Relaxed structures: YNbO4

In YNbO4, one Nb atom in 4 was replaced by Ti, Zr or Ta. All runs used one cell of 24 atoms, in which the atoms and the lattice relaxed.

Ti substituting for Nb in YNbO4 (C2/c), 1 in 4, spin-polarized, relaxed in r2SCAN (VASP):
24
Lattice="-0.1552 -5.4744 -3.7959 -0.1552 5.4744 -3.7959 7.0534 0 0.0206" pbc="T T T"
O 4.262 -0.361 -6.807
Nb 2.362 1.143 -6.611
O 0.528 -0.332 -6.443
O 2.091 -2.292 -5.071
O 5.644 3.167 -5.076
O 2.624 0.359 -4.894
Y 4.214 -1.426 -4.732
Ti 0.688 -1.147 -4.742
Y 0.688 4.091 -4.742
O 5.805 0.359 -4.57
O 6.338 -2.292 -4.393
O 2.785 3.167 -4.387
O 3.943 -3.184 -3.176
O 0.416 2.313 -3.2
O 0.847 -0.332 -3.041
Nb 6.067 1.143 -2.853
Y 6.067 -4.068 -2.838
Y 2.517 1.407 -2.83
O 4.167 -0.361 -2.656
O 1.114 -3.161 -2.488
O 4.641 2.29 -2.492
O 6.254 0.347 -1.098
Nb 4.37 -1.177 -0.936
O 2.485 0.347 -0.774

Ti substituting for Nb in YNbO4 (C2/c), 1 in 4, spin-polarized, relaxed in PBEsol (VASP):
24
Lattice="-0.1612 -5.4393 -3.7904 -0.1612 5.4393 -3.7904 6.9756 0 0.0349" pbc="T T T"
O 4.184 -0.345 -6.771
Nb 2.32 1.113 -6.588
O 0.521 -0.32 -6.449
O 2.054 -2.281 -5.071
O 5.565 3.139 -5.06
O 2.573 0.351 -4.859
Y 4.158 -1.427 -4.716
Ti 0.67 -1.141 -4.734
Y 0.67 4.057 -4.734
O 5.743 0.351 -4.573
O 6.263 -2.281 -4.361
O 2.751 3.139 -4.373
O 3.889 -3.158 -3.168
O 0.403 2.305 -3.209
O 0.82 -0.32 -3.018
Y 5.995 -4.026 -2.829
Nb 5.996 1.113 -2.845
Y 2.483 1.413 -2.813
O 4.132 -0.345 -2.662
O 1.099 -3.134 -2.468
O 4.588 2.282 -2.474
O 6.162 0.328 -1.074
Nb 4.319 -1.142 -0.926
O 2.477 0.328 -0.778

Zr substituting for Nb in YNbO4 (C2/c), 1 in 4, spin-polarized, relaxed in r2SCAN (VASP):
24
Lattice="-0.1354 -5.4754 -3.8103 -0.1354 5.4754 -3.8103 7.1333 0 -0.0186" pbc="T T T"
O 4.371 -0.382 -6.849
Nb 2.386 1.172 -6.68
O 0.549 -0.252 -6.574
O 2.259 -2.394 -5.115
O 5.737 3.168 -5.124
O 2.611 0.333 -4.966
Y 4.289 -1.442 -4.774
Zr 0.722 -1.157 -4.765
O 5.968 0.333 -4.583
O 6.319 -2.394 -4.434
O 2.841 3.168 -4.425
O 3.982 -3.191 -3.165
O 0.453 2.382 -3.14
O 0.896 -0.252 -2.956
Y 6.122 -4.083 -2.874
Nb 6.192 1.172 -2.869
Y 2.591 1.393 -2.865
O 4.208 -0.382 -2.7
O 1.128 -3.093 -2.58
O 4.732 2.284 -2.573
O 6.274 0.341 -1.139
Y 0.858 -1.357 -0.955
Nb 4.424 -1.184 -0.964
O 2.575 0.341 -0.79

Zr substituting for Nb in YNbO4 (C2/c), 1 in 4, spin-polarized, relaxed in PBEsol (VASP):
24
Lattice="-0.1399 -5.439 -3.8051 -0.1399 5.439 -3.8051 7.054 0 -0.0072" pbc="T T T"
O 4.283 -0.359 -6.816
Nb 2.355 1.14 -6.662
O 0.549 -0.247 -6.579
O 2.222 -2.384 -5.113
O 5.661 3.141 -5.109
O 2.565 0.328 -4.934
Y 4.234 -1.443 -4.761
Zr 0.707 -1.142 -4.757
O 5.902 0.328 -4.588
O 6.246 -2.384 -4.409
O 2.807 3.141 -4.413
O 3.933 -3.156 -3.155
O 0.437 2.363 -3.155
Y 6.054 -4.042 -2.865
O 0.864 -0.247 -2.935
Nb 6.112 1.14 -2.86
Y 2.554 1.397 -2.852
O 4.185 -0.359 -2.705
O 1.117 -3.076 -2.555
O 4.675 2.283 -2.562
O 6.183 0.322 -1.111
Y 0.847 -1.36 -0.952
Nb 4.374 -1.147 -0.956
O 2.564 0.322 -0.801

Ta substituting for Nb in YNbO4 (C2/c), 1 in 4, relaxed in r2SCAN (VASP):
24
Lattice="-0.1551 -5.4889 -3.8146 -0.1551 5.4889 -3.8146 7.0498 0 0.0209" pbc="T T T"
O 4.257 -0.352 -6.832
Nb 2.372 1.168 -6.673
O 0.478 -0.353 -6.516
O 2.107 -2.312 -5.097
O 5.633 3.181 -5.09
O 2.547 0.343 -4.934
Y 4.212 -1.424 -4.755
Ta 0.687 -1.142 -4.766
Y 0.687 4.073 -4.766
O 5.878 0.343 -4.577
O 6.317 -2.312 -4.413
O 2.792 3.181 -4.421
O 3.951 -3.182 -3.185
O 0.424 2.305 -3.204
O 0.896 -0.353 -3.015
Y 6.056 -4.068 -2.85
Nb 6.053 1.168 -2.838
Y 2.524 1.421 -2.845
O 4.168 -0.352 -2.678
O 1.106 -3.184 -2.513
O 4.628 2.307 -2.51
O 6.248 0.354 -1.109
Nb 4.367 -1.164 -0.941
O 2.486 0.354 -0.773

Ta substituting for Nb in YNbO4 (C2/c), 1 in 4, relaxed in PBEsol (VASP):
24
Lattice="-0.1576 -5.4505 -3.8114 -0.1576 5.4505 -3.8114 6.9738 0 0.0286" pbc="T T T"
O 4.182 -0.339 -6.801
Nb 2.339 1.135 -6.666
O 0.487 -0.34 -6.531
O 2.079 -2.304 -5.096
O 5.563 3.154 -5.085
O 2.492 0.332 -4.907
Ta 0.675 -1.109 -4.761
Y 0.675 4.036 -4.761
Y 4.162 -1.422 -4.746
O 5.831 0.332 -4.586
O 6.245 -2.304 -4.397
O 2.76 3.154 -4.408
O 3.902 -3.153 -3.182
O 0.413 2.294 -3.205
O 0.862 -0.34 -2.991
Y 5.987 -4.031 -2.841
Nb 5.984 1.135 -2.827
Y 2.494 1.419 -2.84
O 4.142 -0.339 -2.692
O 1.095 -3.156 -2.505
O 4.579 2.297 -2.499
O 6.158 0.341 -1.08
Nb 4.319 -1.131 -0.935
O 2.48 0.341 -0.79
